Relaxed structures: La2Zn3Ag5

In La2Zn3Ag5, every Ag atom was replaced by Mg, Cd, In or Hg. Each began in the structure of La2Zn3Ag5, and the atoms and the lattice relaxed within its symmetry.

La2Mg5Zn3 (C2), unstable to distortion according to a learned potential, relaxed in PBEsol (VASP):
{"group": "C2", "cell": {"a": 11.127, "b": 6.78, "c": 6.232, "beta": 91.1}, "sites": [["La", "4c", 0.2336, 0.0115, 0.2419], ["Mg", "2a", 0, 0.2969, 0], ["Mg", "4c", 0.0831, 0.9788, 0.7233], ["Mg", "4c", 0.162, 0.5197, 0.2577], ["Zn", "2a", 0, 0.7076, 0], ["Zn", "2b", 0, 0.3011, 0.5], ["Zn", "2b", 0, 0.6743, 0.5]]}

La2Zn3Cd5 (C2), relaxed in PBEsol (VASP):
{"group": "C2", "cell": {"a": 10.9, "b": 6.668, "c": 6.209, "beta": 90.92}, "sites": [["Cd", "2a", 0, 0.2903, 0], ["Cd", "4c", 0.0904, 0.9885, 0.7294], ["Cd", "4c", 0.161, 0.511, 0.2568], ["La", "4c", 0.2301, 0.0048, 0.2414], ["Zn", "2a", 0, 0.7108, 0], ["Zn", "2b", 0, 0.302, 0.5], ["Zn", "2b", 0, 0.6882, 0.5]]}

La2Zn3In5 (C2), unstable to distortion according to a learned potential, relaxed in PBEsol (VASP):
{"group": "C2", "cell": {"a": 11.095, "b": 6.509, "c": 6.502, "beta": 92.32}, "sites": [["In", "2a", 0, 0.2191, 0], ["In", "4c", 0.1183, 0.9886, 0.6943], ["In", "4c", 0.1352, 0.5159, 0.224], ["La", "4c", 0.245, 0.5001, 0.7523], ["Zn", "2a", 0, 0.7818, 0], ["Zn", "2b", 0, 0.2972, 0.5], ["Zn", "2b", 0, 0.6925, 0.5]]}

La2Zn3Hg5 (C2), unstable to distortion according to a learned potential, relaxed in PBEsol (VASP):
{"group": "C2", "cell": {"a": 11.028, "b": 6.689, "c": 6.15, "beta": 90.73}, "sites": [["Hg", "2a", 0, 0.294, 0], ["Hg", "4c", 0.0871, 0.9819, 0.7309], ["Hg", "4c", 0.1641, 0.5178, 0.2633], ["La", "4c", 0.2261, 0.0086, 0.2384], ["Zn", "2a", 0, 0.7052, 0], ["Zn", "2b", 0, 0.2992, 0.5], ["Zn", "2b", 0, 0.6852, 0.5]]}

La2Mg5Zn3 (C2), held on the lattice of La2Zn3Ag5, relaxed in r2SCAN (VASP):
{"group": "C2", "cell": {"a": 11.053, "b": 6.647, "c": 5.83, "beta": 90.34}, "sites": [["La", "4c", 0.2307, 0.0101, 0.245], ["Mg", "2a", 0, 0.3024, 0], ["Mg", "4c", 0.0829, 0.98, 0.7302], ["Mg", "4c", 0.1634, 0.5189, 0.2565], ["Zn", "2a", 0, 0.7015, 0], ["Zn", "2b", 0, 0.3018, 0.5], ["Zn", "2b", 0, 0.6766, 0.5]]}

La2Mg5Zn3 (C2), held on the lattice of La2Zn3Ag5, relaxed in PBEsol (VASP):
{"group": "C2", "cell": {"a": 10.925, "b": 6.6, "c": 5.737, "beta": 90.26}, "sites": [["La", "4c", 0.2298, 0.0116, 0.2453], ["Mg", "2a", 0, 0.3029, 0], ["Mg", "4c", 0.0822, 0.9793, 0.7311], ["Mg", "4c", 0.1662, 0.5196, 0.2563], ["Zn", "2a", 0, 0.6993, 0], ["Zn", "2b", 0, 0.3012, 0.5], ["Zn", "2b", 0, 0.6755, 0.5]]}
